Cubic MgEu4Ni from first principles

The starting structure is that of MgTm4Ni (F-43m), with Tm replaced by Eu.

VASP relaxed the atoms and the lattice in PBE+U, with PBE PAW potentials (Mg, Ni_pv, Eu), a 520 eV cutoff, Gaussian smearing of 0.1 eV, U = 6 eV on Eu f and 3×3×3 k-points along the computed cell's own vectors. The spins are collinear and spin–orbit coupling is left out, so no moment has an orbital part. An atom's moment is the part within a sphere round it, so the atoms' moments needn't add up to the cell's.

Computing times, on virtual CPUs of a shared Intel Xeon server
Method | k-points | Work | Runs | Total CPU time
PBE+U (VASP) | 3×3×3 | 1 cell of 24 atoms, relaxed | 3 | 43 h
A total includes any relaxation, mostly from another method's geometry, and further runs for band edges, spin states, other properties or references, whose cells and meshes can differ.

The PBE+U formation energy is against the pure elements, each relaxed by the same method, and has no fitted corrections. In a test on known compounds, such values lay typically 0.05 eV per atom from measured enthalpies, and over 0.18 in one case of ten. It doesn't show whether the crystal is stable against other compounds.

The crystal is cubic (F-43m). Its 24-atom cell in JSON:
{"lattice_angstrom": [[0.0, 7.3834, 7.3834], [7.3834, 0.0, 7.3834], [7.3834, 7.3834, 0.0]], "species": ["Mg", "Mg", "Mg", "Mg", "Ni", "Ni", "Ni", "Ni", "Eu", "Eu", "Eu", "Eu", "Eu", "Eu", "Eu", "Eu", "Eu", "Eu", "Eu", "Eu", "Eu", "Eu", "Eu", "Eu"], "fractional": [[0.1737, 0.1737, 0.1737], [0.4788, 0.1737, 0.1737], [0.1737, 0.4788, 0.1737], [0.1737, 0.1737, 0.4788], [0.6101, 0.6101, 0.6101], [0.1698, 0.6101, 0.6101], [0.6101, 0.1698, 0.6101], [0.6101, 0.6101, 0.1698], [0.4067, 0.4067, 0.4067], [0.7798, 0.4067, 0.4067], [0.4067, 0.7798, 0.4067], [0.4067, 0.4067, 0.7798], [0.56, 0.56, 0.94], [0.94, 0.94, 0.56], [0.56, 0.94, 0.56], [0.94, 0.56, 0.94], [0.94, 0.56, 0.56], [0.56, 0.94, 0.94], [0.191, 0.191, 0.809], [0.809, 0.809, 0.191], [0.191, 0.809, 0.191], [0.809, 0.191, 0.809], [0.809, 0.191, 0.191], [0.191, 0.809, 0.809]]}

Spin moments in μB, in the same order of atoms:
PBE+U: 0.00 0.00 0.00 0.00 −0.22 −0.22 −0.22 −0.22 6.78 6.78 6.78 6.78 6.81 6.81 6.81 6.81 6.81 6.81 6.85 6.85 6.85 6.85 6.85 6.85

Property | Method and value
Net spin moment of the 24-atom cell | PBE+U gives 118.47 μB
Formation energy | PBE+U gives −0.074 eV/atom
Volume | PBE+U gives 33.54 Å³ per atom

In PBE+U the state given has antiparallel spins that don't cancel, and no gap or one of under 0.1 eV. Its spins started with sizes of 1.5 μB on Ni and 7 μB on Eu. The crystal was first relaxed from a start with the spin of Eu opposed to those of the 3d metals, and one other pattern of signs was then tried at that geometry. That ended with much the same moments as the first. An order that wasn't tried may lie lower. The relaxation kept the symmetry of the atoms and their starting spins. Any distortions of under 0.02 Å were then averaged out.